Relaxed structures: Cr2Mn3Al

Films of Cr2Mn3Al with (110) faces were cut to different thicknesses. Each has the bulk's composition, and bare surfaces. The in-plane lattice was held at the bulk's, and all atoms relaxed.

The (110) surface of Cr2Mn3Al (P4/mmm), 4.0 Å film, spin-polarized, relaxed in PBEsol (doubtful):
12
Lattice="8.5076 0 0 0 3.9548 0 0 0 14.9768" pbc="T T F"
Al 4.254 1.977 6.007
Cr 1.517 1.977 6.464
Cr 6.991 1.977 6.464
Mn 0 0 6.629
Mn 2.818 0 6.647
Mn 5.69 0 6.647
Mn 0 1.977 8.348
Mn 2.818 1.977 8.33
Mn 5.69 1.977 8.33
Cr 1.517 0 8.513
Cr 6.991 0 8.513
Al 4.254 0 8.969

The (110) surface of Cr2Mn3Al (P4/mmm), 5.9 Å film, spin-polarized, relaxed in PBEsol (doubtful):
18
Lattice="8.5076 0 0 0 3.9548 0 0 0 16.9536" pbc="T T F"
Al 4.254 1.977 6.172
Mn 0 0 6.484
Cr 1.461 1.977 6.455
Cr 7.046 1.977 6.455
Mn 2.705 0 6.553
Mn 5.803 0 6.553
Cr 1.422 0 8.477
Al 4.254 0 8.477
Cr 7.086 0 8.477
Mn 0 1.977 8.477
Mn 2.699 1.977 8.477
Mn 5.809 1.977 8.477
Mn 2.705 0 10.401
Mn 5.803 0 10.401
Mn 0 0 10.469
Cr 1.461 1.977 10.499
Cr 7.046 1.977 10.499
Al 4.254 1.977 10.782

The (110) surface of Cr2Mn3Al (P4/mmm), 5.9 Å film, spin-polarized, relaxed in r2SCAN (doubtful):
18
Lattice="8.5301 0 0 0 3.9725 0 0 0 16.9536" pbc="T T F"
Al 4.265 1.986 5.84
Mn 0 0 6.159
Mn 2.842 0 6.335
Mn 5.688 0 6.335
Cr 1.489 1.986 6.344
Cr 7.041 1.986 6.344
Cr 1.427 0 8.477
Al 4.265 0 8.477
Cr 7.103 0 8.477
Mn 0 1.986 8.477
Mn 2.856 1.986 8.477
Mn 5.674 1.986 8.477
Mn 2.842 0 10.619
Mn 5.688 0 10.619
Cr 1.489 1.986 10.61
Cr 7.041 1.986 10.61
Mn 0 0 10.794
Al 4.265 1.986 11.114

The (110) surface of Cr2Mn3Al (P4/mmm), 7.9 Å film, spin-polarized, relaxed in PBEsol (doubtful):
24
Lattice="8.5076 0 0 0 3.9548 0 0 0 18.9305" pbc="T T F"
Al 4.254 1.977 6.189
Mn 0 0 6.479
Cr 1.464 1.977 6.475
Cr 7.044 1.977 6.475
Mn 2.7 0 6.574
Mn 5.807 0 6.574
Mn 0 1.977 8.434
Mn 2.701 1.977 8.44
Mn 5.807 1.977 8.44
Cr 1.422 0 8.472
Al 4.254 0 8.5
Cr 7.085 0 8.472
Al 4.254 1.977 10.431
Mn 0 0 10.496
Mn 2.701 0 10.49
Mn 5.807 0 10.49
Cr 1.422 1.977 10.458
Cr 7.085 1.977 10.458
Mn 2.7 1.977 12.357
Mn 5.807 1.977 12.357
Cr 1.464 0 12.456
Cr 7.044 0 12.456
Mn 0 1.977 12.452
Al 4.254 0 12.741
